WCoIrRh (I-4m2)

WCoIrRh was derived from WFeIrRh (I-4m2) by replacing Fe by Co.

How was it computed?
Structure relaxed by r2SCAN in our DFT code. Also run on that structure: LDA (Quantum ESPRESSO). Relaxed separately: PBEsol (our DFT code) and the machine-learned potential PET-OMat-S.

Computing times, on virtual CPUs of a shared AMD EPYC server
Method | k-points | One run
r2SCAN (our DFT code) | 12×12×12 | 2 min on 1 CPU
PBEsol (our DFT code) | 12×12×12 | 77 s on 1 CPU
LDA (Quantum ESPRESSO) | 12×12×12 | not given
r2SCAN (our DFT code, second run) | 12×12×12 | 71 s on 1 CPU
PET-OMat-S | n/a | under 1 s on 1 CPU
PBEsol+DMFT (w2dynamics) | 16×16×16 | not given
One run is the wall time to compute the 4-atom cell from scratch, at fixed geometry with those k-points, plus any analysis of its bands, orbitals and charges, which differs between methods. DMFT's k-points and times are for primitive cells, which can have fewer atoms, and one run covers its bands and all the iterations of its loop.

r2SCAN tends to overstate a metal's moments. The Fermi velocity is from interpolated bands, which at times puts it 10 to 20% too low. The density of states is a broadened average over interpolated bands, and can be 20% or more from the value at the Fermi level itself. The spins were started parallel, and another order may lie lower.

Where are the atoms?
The crystal is tetragonal (I-4m2). Its primitive cell in fractional coordinates:
a, b, c = 4.606, 4.606, 4.606 Å; α, β, γ = 130.86°, 130.86°, 72.04°
Co 0.5 0.5 0
Rh 0.25 0.75 0.5
W 0 0 0
Ir 0.75 0.25 0.5

What does the calculation predict?
Property | r2SCAN | PBEsol | PET-OMat-S | LDA
Formation energy (eV/atom) | −0.209 | −0.195 | −0.191 | n/a
Spin moment per atom (μB) | 0.47 | 0.37 | n/a | 0.36
Volume per atom (Å³) | 13.67 | 13.39 | 13.83 | n/a
Bulk modulus (GPa) | n/a | 316 | 265 | n/a
Density of states at E_F (states/eV per atom) | 0.44 | 0.79 | n/a | 0.87
Shear modulus (GPa) | n/a | 167 | 147 | n/a
Debye temperature from elasticity (K) | n/a | 442 | 417 | n/a
Highest phonon at Γ (cm⁻¹) | 249 | 234 | 216 | n/a
Mean Fermi velocity (10⁵ m/s) | 5.3 | 3.6 | n/a | 3.4

It has no band gap in r2SCAN. Dynamical mean-field theory (PBEsol+DMFT in w2dynamics; U = 7.3 eV and J = 0.88 eV on Co d; U = 4.5 eV and J = 0.67 eV on Rh d) describes the paramagnet at 600 K. Such results depend on U and J. The paramagnet is a Fermi liquid. It has a mass enhancement of 1.8 and unscreened d moments of up to 0.8 μB.

What is known of its stability?
At 0 K, r2SCAN finds no imaginary vibration at the zone centre.